Relaxed structures: In2Ga4PSb5

In In2Ga4PSb5, one Sb atom in 10 (site 2 of 5) was replaced by Ge or Te. All runs used one cell of 24 atoms, in which the atoms and the lattice relaxed.

Ge substituting for Sb (site 2 of 5) in In2Ga4PSb5 (Pm), 1 in 10, relaxed in PBE:
24
Lattice="0 8.7084 0 7.5911 4.3542 0.0032 -0.0045 4.3542 -10.8255" pbc="T T T"
Ga 7.542 13.063 -10.797
Sb 2.465 8.708 -10.002
Sb 2.467 13.063 -10.033
Sb 6.359 10.877 -9.815
Sb 6.359 15.248 -9.815
In 2.528 4.354 -7.218
In 2.713 8.708 -7.187
Ga 6.239 6.663 -7.099
Ga 6.239 10.754 -7.099
Sb 5.157 13.063 -6.251
Sb 1.163 6.57 -6.167
Ge 5.153 8.708 -6.201
Sb 1.163 10.847 -6.167
Ga 4.952 8.708 -3.71
Ga 4.927 4.354 -3.578
Ga 1.405 6.515 -3.483
Ga 1.405 10.902 -3.483
P 3.811 6.536 -2.906
P 3.811 10.881 -2.906
Sb 7.572 13.063 -2.659
Sb 7.555 8.708 -2.646
In 3.842 6.522 -0.321
In 3.842 10.895 -0.321
Ga 7.549 4.354 0.003

Te substituting for Sb (site 2 of 5) in In2Ga4PSb5 (Pm), 1 in 10, relaxed in PBE:
24
Lattice="0 8.9048 0 7.6543 4.4524 0.0037 -0.0052 4.4524 -10.8575" pbc="T T T"
Ga 7.628 13.357 -10.846
Sb 2.513 8.905 -10.105
Sb 2.497 13.357 -10.115
Sb 6.431 11.125 -9.924
Sb 6.431 15.59 -9.924
In 2.461 8.905 -7.28
In 2.561 13.357 -7.303
Ga 6.427 11.214 -7.212
Ga 6.427 15.5 -7.212
Sb 1.222 6.642 -6.15
Te 5.183 8.905 -6.246
Sb 1.222 11.167 -6.15
Sb 5.15 13.357 -6.212
Ga 4.938 4.452 -3.5
Ga 1.404 6.683 -3.434
Ga 4.929 8.905 -3.411
Ga 1.404 11.126 -3.434
P 3.827 6.663 -2.904
P 3.827 11.146 -2.904
Sb 7.642 8.905 -2.672
Sb 7.621 13.357 -2.679
In 3.861 6.685 -0.307
In 3.861 11.125 -0.307
Ga 7.633 4.452 -0.007
